Relaxed structures: TiNbNi2Zn2

A uniaxial stress strained TiNbNi2Zn2 along [1-100]. Positive strain is tensile. The atoms and the rest of the lattice relaxed, so that the only stress is the imposed one.

TiNbNi2Zn2 (P-3m1), -2% uniaxial strain along [1-100], relaxed in r2SCAN:
{"group": "C2/m", "cell": {"a": 7.221, "b": 4.285, "c": 5.136, "beta": 90.05}, "sites": [["Nb", "2c", 0, 0, 0.5], ["Ni", "4i", 0.1687, 0.5, 0.7463], ["Ti", "2a", 0, 0, 0], ["Zn", "4i", 0.1654, 0.5, 0.2417]]}

TiNbNi2Zn2 (P-3m1), -2% uniaxial strain along [1-100], relaxed in PBEsol:
{"group": "C2/m", "cell": {"a": 7.182, "b": 4.261, "c": 5.105, "beta": 90.05}, "sites": [["Nb", "2c", 0, 0, 0.5], ["Ni", "4i", 0.1687, 0.5, 0.7464], ["Ti", "2a", 0, 0, 0], ["Zn", "4i", 0.1656, 0.5, 0.2421]]}

TiNbNi2Zn2 (P-3m1), -2% uniaxial strain along [1-100], relaxed in r2SCAN+rVV10:
{"group": "C2/m", "cell": {"a": 7.196, "b": 4.27, "c": 5.118, "beta": 90.06}, "sites": [["Nb", "2c", 0, 0, 0.5], ["Ni", "4i", 0.1686, 0.5, 0.7465], ["Ti", "2a", 0, 0, 0], ["Zn", "4i", 0.1655, 0.5, 0.2416]]}

TiNbNi2Zn2 (P-3m1), -2% uniaxial strain along [1-100], relaxed in HSE06:
{"group": "C2/m", "cell": {"a": 7.278, "b": 4.321, "c": 5.094, "beta": 90.1}, "sites": [["Nb", "2c", 0, 0, 0.5], ["Ni", "4i", 0.1689, 0.5, 0.7451], ["Ti", "2a", 0, 0, 0], ["Zn", "4i", 0.165, 0.5, 0.2425]]}

TiNbNi2Zn2 (P-3m1), -1% uniaxial strain along [1-100], relaxed in r2SCAN:
{"group": "C2/m", "cell": {"a": 7.295, "b": 4.27, "c": 5.124, "beta": 90.03}, "sites": [["Nb", "2c", 0, 0, 0.5], ["Ni", "4i", 0.1677, 0.5, 0.7461], ["Ti", "2a", 0, 0, 0], ["Zn", "4i", 0.166, 0.5, 0.2418]]}

TiNbNi2Zn2 (P-3m1), -1% uniaxial strain along [1-100], relaxed in PBEsol:
{"group": "C2/m", "cell": {"a": 7.255, "b": 4.247, "c": 5.094, "beta": 90.03}, "sites": [["Nb", "2c", 0, 0, 0.5], ["Ni", "4i", 0.1677, 0.5, 0.7462], ["Ti", "2a", 0, 0, 0], ["Zn", "4i", 0.1661, 0.5, 0.2422]]}

TiNbNi2Zn2 (P-3m1), -1% uniaxial strain along [1-100], relaxed in r2SCAN+rVV10:
{"group": "C2/m", "cell": {"a": 7.269, "b": 4.255, "c": 5.107, "beta": 90.03}, "sites": [["Nb", "2c", 0, 0, 0.5], ["Ni", "4i", 0.1676, 0.5, 0.7463], ["Ti", "2a", 0, 0, 0], ["Zn", "4i", 0.166, 0.5, 0.2418]]}

TiNbNi2Zn2 (P-3m1), -1% uniaxial strain along [1-100], relaxed in HSE06:
{"group": "C2/m", "cell": {"a": 7.353, "b": 4.304, "c": 5.084, "beta": 90.06}, "sites": [["Nb", "2c", 0, 0, 0.5], ["Ni", "4i", 0.1678, 0.5, 0.7449], ["Ti", "2a", 0, 0, 0], ["Zn", "4i", 0.1658, 0.5, 0.2426]]}

TiNbNi2Zn2 (P-3m1), +1% uniaxial strain along [1-100], relaxed in r2SCAN:
{"group": "C2/m", "cell": {"a": 7.442, "b": 4.238, "c": 5.105, "beta": 90.03}, "sites": [["Nb", "2c", 0, 0, 0.5], ["Ni", "4i", 0.1657, 0.5, 0.2542], ["Ti", "2a", 0, 0, 0], ["Zn", "4i", 0.1673, 0.5, 0.7578]]}

TiNbNi2Zn2 (P-3m1), +1% uniaxial strain along [1-100], relaxed in PBEsol:
{"group": "C2/m", "cell": {"a": 7.402, "b": 4.215, "c": 5.076, "beta": 90.03}, "sites": [["Nb", "2c", 0, 0, 0.5], ["Ni", "4i", 0.1657, 0.5, 0.2541], ["Ti", "2a", 0, 0, 0], ["Zn", "4i", 0.1673, 0.5, 0.7575]]}

TiNbNi2Zn2 (P-3m1), +1% uniaxial strain along [1-100], relaxed in r2SCAN+rVV10:
{"group": "C2/m", "cell": {"a": 7.416, "b": 4.224, "c": 5.088, "beta": 90.03}, "sites": [["Nb", "2c", 0, 0, 0.5], ["Ni", "4i", 0.1657, 0.5, 0.254], ["Ti", "2a", 0, 0, 0], ["Zn", "4i", 0.1673, 0.5, 0.7579]]}

TiNbNi2Zn2 (P-3m1), +1% uniaxial strain along [1-100], relaxed in HSE06:
{"group": "C2/m", "cell": {"a": 7.501, "b": 4.272, "c": 5.066, "beta": 90.06}, "sites": [["Nb", "2c", 0, 0, 0.5], ["Ni", "4i", 0.1655, 0.5, 0.2556], ["Ti", "2a", 0, 0, 0], ["Zn", "4i", 0.1676, 0.5, 0.7574]]}

TiNbNi2Zn2 (P-3m1), +2% uniaxial strain along [1-100], relaxed in r2SCAN:
{"group": "C2/m", "cell": {"a": 7.516, "b": 4.222, "c": 5.098, "beta": 90.06}, "sites": [["Nb", "2c", 0, 0, 0.5], ["Ni", "4i", 0.1647, 0.5, 0.2544], ["Ti", "2a", 0, 0, 0], ["Zn", "4i", 0.168, 0.5, 0.7578]]}

TiNbNi2Zn2 (P-3m1), +2% uniaxial strain along [1-100], relaxed in PBEsol:
{"group": "C2/m", "cell": {"a": 7.475, "b": 4.2, "c": 5.068, "beta": 90.07}, "sites": [["Nb", "2c", 0, 0, 0.5], ["Ni", "4i", 0.1647, 0.5, 0.2543], ["Ti", "2a", 0, 0, 0], ["Zn", "4i", 0.1679, 0.5, 0.7574]]}

TiNbNi2Zn2 (P-3m1), +2% uniaxial strain along [1-100], relaxed in r2SCAN+rVV10:
{"group": "C2/m", "cell": {"a": 7.49, "b": 4.208, "c": 5.081, "beta": 90.06}, "sites": [["Nb", "2c", 0, 0, 0.5], ["Ni", "4i", 0.1648, 0.5, 0.2542], ["Ti", "2a", 0, 0, 0], ["Zn", "4i", 0.168, 0.5, 0.7579]]}

TiNbNi2Zn2 (P-3m1), +2% uniaxial strain along [1-100], relaxed in HSE06:
{"group": "C2/m", "cell": {"a": 7.575, "b": 4.255, "c": 5.06, "beta": 90.13}, "sites": [["Nb", "2c", 0, 0, 0.5], ["Ni", "4i", 0.1643, 0.5, 0.2558], ["Ti", "2a", 0, 0, 0], ["Zn", "4i", 0.1685, 0.5, 0.7573]]}

TiNbNi2Zn2 (P-3m1), +2% uniaxial strain along [1-100], other dimensions held, relaxed in r2SCAN:
{"group": "C2/m", "cell": {"a": 7.516, "b": 4.254, "c": 5.114, "beta": 90.0}, "sites": [["Nb", "2c", 0, 0, 0.5], ["Ni", "4i", 0.1652, 0.5, 0.7455], ["Ti", "2a", 0, 0, 0], ["Zn", "4i", 0.1677, 0.5, 0.2424]]}

TiNbNi2Zn2 (P-3m1), +2% uniaxial strain along [1-100], other dimensions held, relaxed in PBEsol:
{"group": "C2/m", "cell": {"a": 7.475, "b": 4.231, "c": 5.084, "beta": 90.0}, "sites": [["Nb", "2c", 0, 0, 0.5], ["Ni", "4i", 0.1652, 0.5, 0.7455], ["Ti", "2a", 0, 0, 0], ["Zn", "4i", 0.1676, 0.5, 0.2428]]}

TiNbNi2Zn2 (P-3m1), +2% uniaxial strain along [1-100], other dimensions held, relaxed in r2SCAN+rVV10:
{"group": "C2/m", "cell": {"a": 7.49, "b": 4.239, "c": 5.098, "beta": 90.0}, "sites": [["Nb", "2c", 0, 0, 0.5], ["Ni", "4i", 0.1653, 0.5, 0.7457], ["Ti", "2a", 0, 0, 0], ["Zn", "4i", 0.1676, 0.5, 0.2423]]}

TiNbNi2Zn2 (P-3m1), +2% uniaxial strain along [1-100], other dimensions held, relaxed in HSE06:
{"group": "C2/m", "cell": {"a": 7.575, "b": 4.288, "c": 5.074, "beta": 90.0}, "sites": [["Nb", "2c", 0, 0, 0.5], ["Ni", "4i", 0.1649, 0.5, 0.744], ["Ti", "2a", 0, 0, 0], ["Zn", "4i", 0.168, 0.5, 0.2429]]}
